Relaxed structures: La2RuPd

One point defect at a time was put into La2RuPd: Ru vacancy; Ru-on-La antisite; Pd-on-La antisite. The perfect cell has 32 atoms. Its lattice was held, and the atoms relaxed.

La2RuPd (Fm-3m), relaxed in r2SCAN:
{"group": "Fm-3m", "cell": {"a": 7.21}, "sites": [["La", "8c", 0.25, 0.25, 0.25], ["Pd", "4b", 0, 0, 0.5], ["Ru", "4a", 0, 0, 0]]}

La2RuPd (Fm-3m), relaxed in PBEsol:
{"group": "Fm-3m", "cell": {"a": 7.111}, "sites": [["La", "8c", 0.25, 0.25, 0.25], ["Pd", "4b", 0, 0, 0.5], ["Ru", "4a", 0, 0, 0]]}

La2RuPd (Fm-3m), relaxed in r2SCAN+SOC:
{"group": "Fm-3m", "cell": {"a": 7.211}, "sites": [["La", "8c", 0.25, 0.25, 0.25], ["Pd", "4b", 0, 0, 0.5], ["Ru", "4a", 0, 0, 0]]}

A neutral Ru vacancy in La2RuPd (Fm-3m), 32-atom cell, relaxed in r2SCAN:
{"group": "Fm-3m", "cell": {"a": 14.42}, "sites": [["La", "32f", 0.1245, 0.1245, 0.3755], ["La", "32f", 0.1272, 0.1272, 0.1272], ["Pd", "8c", 0.25, 0.25, 0.25], ["Pd", "24e", 0, 0, 0.2469], ["Ru", "4b", 0, 0, 0.5], ["Ru", "24d", 0, 0.25, 0.25]]}

A neutral Ru vacancy in La2RuPd (Fm-3m), 32-atom cell, relaxed in PBEsol:
{"group": "Fm-3m", "cell": {"a": 14.221}, "sites": [["La", "32f", 0.1247, 0.1247, 0.3753], ["La", "32f", 0.1268, 0.1268, 0.1268], ["Pd", "8c", 0.25, 0.25, 0.25], ["Pd", "24e", 0, 0, 0.2476], ["Ru", "4b", 0, 0, 0.5], ["Ru", "24d", 0, 0.25, 0.25]]}

A neutral Ru vacancy in La2RuPd (Fm-3m), 32-atom cell, relaxed in r2SCAN+SOC:
{"group": "Fm-3m", "cell": {"a": 14.421}, "sites": [["La", "32f", 0.1246, 0.1246, 0.3754], ["La", "32f", 0.1271, 0.1271, 0.1271], ["Pd", "8c", 0.25, 0.25, 0.25], ["Pd", "24e", 0, 0, 0.2471], ["Ru", "4b", 0, 0, 0.5], ["Ru", "24d", 0, 0.25, 0.25]]}

A neutral Ru-on-La antisite in La2RuPd (Fm-3m), 32-atom cell, relaxed in r2SCAN:
{"group": "F-43m", "cell": {"a": 14.42}, "sites": [["La", "4b", 0, 0, 0.5], ["La", "4c", 0.25, 0.25, 0.25], ["La", "4d", 0.25, 0.25, 0.75], ["La", "24f", 0, 0, 0.2436], ["La", "24g", 0.0048, 0.25, 0.75], ["Pd", "16e", 0.1163, 0.1163, 0.8837], ["Pd", "16e", 0.1283, 0.1283, 0.3717], ["Ru", "4a", 0, 0, 0], ["Ru", "16e", 0.101, 0.101, 0.101], ["Ru", "16e", 0.128, 0.128, 0.628]]}

A neutral Ru-on-La antisite in La2RuPd (Fm-3m), 32-atom cell, relaxed in PBEsol:
{"group": "F-43m", "cell": {"a": 14.221}, "sites": [["La", "4b", 0, 0, 0.5], ["La", "4c", 0.25, 0.25, 0.25], ["La", "4d", 0.25, 0.25, 0.75], ["La", "24f", 0, 0, 0.2449], ["La", "24g", 0.0043, 0.25, 0.75], ["Pd", "16e", 0.1159, 0.1159, 0.8841], ["Pd", "16e", 0.1283, 0.1283, 0.3717], ["Ru", "4a", 0, 0, 0], ["Ru", "16e", 0.102, 0.102, 0.102], ["Ru", "16e", 0.1281, 0.1281, 0.6281]]}

A neutral Ru-on-La antisite in La2RuPd (Fm-3m), 32-atom cell, relaxed in r2SCAN+SOC:
{"group": "F-43m", "cell": {"a": 14.421}, "sites": [["La", "4b", 0, 0, 0.5], ["La", "4c", 0.25, 0.25, 0.25], ["La", "4d", 0.25, 0.25, 0.75], ["La", "24f", 0, 0, 0.2437], ["La", "24g", 0.0047, 0.25, 0.75], ["Pd", "16e", 0.1163, 0.1163, 0.8837], ["Pd", "16e", 0.1282, 0.1282, 0.3718], ["Ru", "4a", 0, 0, 0], ["Ru", "16e", 0.1011, 0.1011, 0.1011], ["Ru", "16e", 0.1277, 0.1277, 0.6277]]}

A neutral Pd-on-La antisite in La2RuPd (Fm-3m), 32-atom cell, relaxed in r2SCAN:
{"group": "F-43m", "cell": {"a": 14.42}, "sites": [["La", "4b", 0, 0, 0.5], ["La", "4c", 0.25, 0.25, 0.25], ["La", "4d", 0.25, 0.25, 0.75], ["La", "24f", 0, 0, 0.2321], ["La", "24g", 0.0008, 0.25, 0.25], ["Pd", "4a", 0, 0, 0], ["Pd", "16e", 0.123, 0.123, 0.377], ["Pd", "16e", 0.1246, 0.1246, 0.8754], ["Ru", "16e", 0.1267, 0.1267, 0.6267], ["Ru", "16e", 0.1274, 0.1274, 0.1274]]}

A neutral Pd-on-La antisite in La2RuPd (Fm-3m), 32-atom cell, relaxed in PBEsol:
{"group": "F-43m", "cell": {"a": 14.221}, "sites": [["La", "4b", 0, 0, 0.5], ["La", "4c", 0.25, 0.25, 0.25], ["La", "4d", 0.25, 0.25, 0.75], ["La", "24f", 0, 0, 0.2334], ["La", "24g", 0.0004, 0.25, 0.25], ["Pd", "4a", 0, 0, 0], ["Pd", "16e", 0.1235, 0.1235, 0.3765], ["Pd", "16e", 0.1241, 0.1241, 0.8759], ["Ru", "16e", 0.1265, 0.1265, 0.6265], ["Ru", "16e", 0.1284, 0.1284, 0.1284]]}

A neutral Pd-on-La antisite in La2RuPd (Fm-3m), 32-atom cell, relaxed in r2SCAN+SOC:
{"group": "F-43m", "cell": {"a": 14.421}, "sites": [["La", "4b", 0, 0, 0.5], ["La", "4c", 0.25, 0.25, 0.25], ["La", "4d", 0.25, 0.25, 0.75], ["La", "24f", 0, 0, 0.2321], ["La", "24g", 0.0008, 0.25, 0.25], ["Pd", "4a", 0, 0, 0], ["Pd", "16e", 0.1229, 0.1229, 0.3771], ["Pd", "16e", 0.1247, 0.3753, 0.6247], ["Ru", "16e", 0.1266, 0.1266, 0.6266], ["Ru", "16e", 0.1274, 0.1274, 0.1274]]}
